Relaxed structures: Ti3VCN

Films of Ti3VCN with (100) faces were cut to different thicknesses. Each has the bulk's composition, and bare surfaces. Indices refer to the conventional cell of the ordered crystal (Imm2). On the tetragonal axes of the simpler crystal in which Ti and V aren't told apart, (100) is of the type {100}. The in-plane lattice was held at the bulk's, and all atoms relaxed.

The (100) surface of Ti3VCN (Imm2), 4.1 Å film, relaxed in PBE (VASP):
12
Lattice="4.2331 0 0 0 8.7645 0 0 0 15.0291" pbc="T T F"
C 0 2.165 6.214
N 2.117 4.464 6.426
Ti 0 0.061 6.488
Ti 2.117 2.401 6.624
Ti 0 4.228 6.564
V 2.117 6.402 6.8
V 0 2.02 8.229
Ti 0 6.783 8.406
Ti 2.117 4.443 8.541
Ti 2.117 8.61 8.465
N 0 0.081 8.603
C 2.117 6.547 8.815

The (100) surface of Ti3VCN (Imm2), 6.1 Å film, relaxed in PBE (VASP):
18
Lattice="4.2331 0 0 0 8.7645 0 0 0 17.0582" pbc="T T F"
C 0 2.177 6.363
N 2.117 4.414 6.369
Ti 0 0.155 6.563
Ti 0 4.226 6.598
Ti 2.117 2.385 6.681
V 2.117 6.349 6.657
N 0 0.035 8.529
V 0 2.075 8.529
Ti 2.117 4.451 8.529
C 2.117 6.564 8.529
Ti 0 6.705 8.529
Ti 2.117 8.683 8.529
Ti 2.117 2.385 10.377
V 2.117 6.349 10.401
Ti 0 0.155 10.495
Ti 0 4.226 10.46
C 0 2.177 10.695
N 2.117 4.414 10.689

The (100) surface of Ti3VCN (Imm2), 8.1 Å film, relaxed in PBE (VASP):
24
Lattice="4.2331 0 0 0 8.7645 0 0 0 19.0873" pbc="T T F"
C 0 2.176 6.346
N 2.117 4.429 6.427
Ti 0 0.13 6.51
Ti 2.117 2.4 6.645
Ti 0 4.239 6.648
V 2.117 6.376 6.702
N 0 0.014 8.475
V 0 2.018 8.503
Ti 0 6.701 8.544
Ti 2.117 8.653 8.5
Ti 2.117 4.495 8.584
C 2.117 6.573 8.615
Ti 0 0.113 10.503
C 0 2.191 10.472
Ti 2.117 2.319 10.544
Ti 0 4.271 10.588
N 2.117 4.396 10.613
V 2.117 6.4 10.585
V 0 1.994 12.385
Ti 0 6.783 12.442
Ti 2.117 8.621 12.44
Ti 2.117 4.513 12.577
N 0 0.047 12.66
C 2.117 6.559 12.741
